Relaxed structures: MgCdCoAs2O8

Biaxial strain was applied to MgCdCoAs2O8 in the (001) plane. Positive strain is tensile. Indices refer to the conventional cell of the ordered crystal (P1). The atoms and the rest of the lattice relaxed, so that the only stress is the imposed one.

MgCdCoAs2O8 (P1), -0.8% biaxial strain in the (001) plane, spin-polarized, relaxed in PBEsol (VASP):
13
Lattice="-5.2357 0.0002 -0.024 -2.0841 4.8 -0.0107 -0.459 1.991 -6.4955" pbc="T T T"
O -6.127 5.852 -6.488
O -4.754 3.56 -5.478
As -3.081 3.355 -5.083
Mg -5.797 5.014 -4.536
O -2.484 4.7 -4.257
O -2.926 1.966 -4.088
O -5.12 4.487 -2.62
Cd -2.038 1.718 -2.138
O -5.051 1.782 -1.789
As -4.7 3.424 -1.351
O -2.995 3.523 -1.07
Co -5.134 0.27 -0.299
O -1.702 1.097 -0.008

MgCdCoAs2O8 (P1), +0.8% biaxial strain in the (001) plane, spin-polarized, relaxed in PBEsol (VASP):
13
Lattice="-5.3202 -0.0001 0.0218 -2.1178 4.8773 0.0082 -0.4078 2.0216 -6.4346" pbc="T T T"
O -2.133 3.107 -6.423
O -6.184 5.955 -6.393
O -4.745 3.62 -5.412
As -3.073 3.381 -5.01
Mg -5.836 5.073 -4.467
O -2.431 4.7 -4.18
O -2.956 1.975 -4.03
O -5.152 4.587 -2.557
Cd -2.084 1.788 -2.068
O -5.155 1.86 -1.734
As -4.772 3.499 -1.298
O -3.063 3.583 -0.999
Co -5.219 0.286 -0.269

MgCdCoAs2O8 (P1), +1.6% biaxial strain in the (001) plane, spin-polarized, relaxed in PBEsol (VASP):
13
Lattice="-5.3624 -0.0003 0.0422 -2.1347 4.916 0.0155 -0.3862 2.0385 -6.4022" pbc="T T T"
O -2.124 3.12 -6.382
O -6.216 6.007 -6.347
O -4.745 3.65 -5.378
As -3.073 3.396 -4.974
Mg -5.86 5.105 -4.432
O -2.409 4.701 -4.141
O -2.974 1.983 -4
O -5.169 4.636 -2.529
Cd -2.105 1.822 -2.036
O -5.206 1.899 -1.709
As -4.808 3.536 -1.275
O -3.098 3.613 -0.967
Co -5.262 0.294 -0.254

MgCdCoAs2O8 (P1), +1.6% biaxial strain in the (001) plane, other dimensions held, spin-polarized, relaxed in PBEsol (VASP):
13
Lattice="-5.3624 0 -0.0003 -2.1346 4.9165 -0.0005 -0.4391 2.0379 -6.4652" pbc="T T T"
O -6.269 6.012 -6.444
O -4.786 3.641 -5.451
As -3.112 3.384 -5.049
Mg -5.893 5.102 -4.509
O -2.445 4.687 -4.213
O -2.994 1.975 -4.067
O -5.204 4.644 -2.576
Cd -2.124 1.82 -2.081
O -5.221 1.908 -1.754
As -4.821 3.546 -1.321
O -3.108 3.622 -1.028
Co -5.26 0.303 -0.299
O -1.741 1.081 -0.006
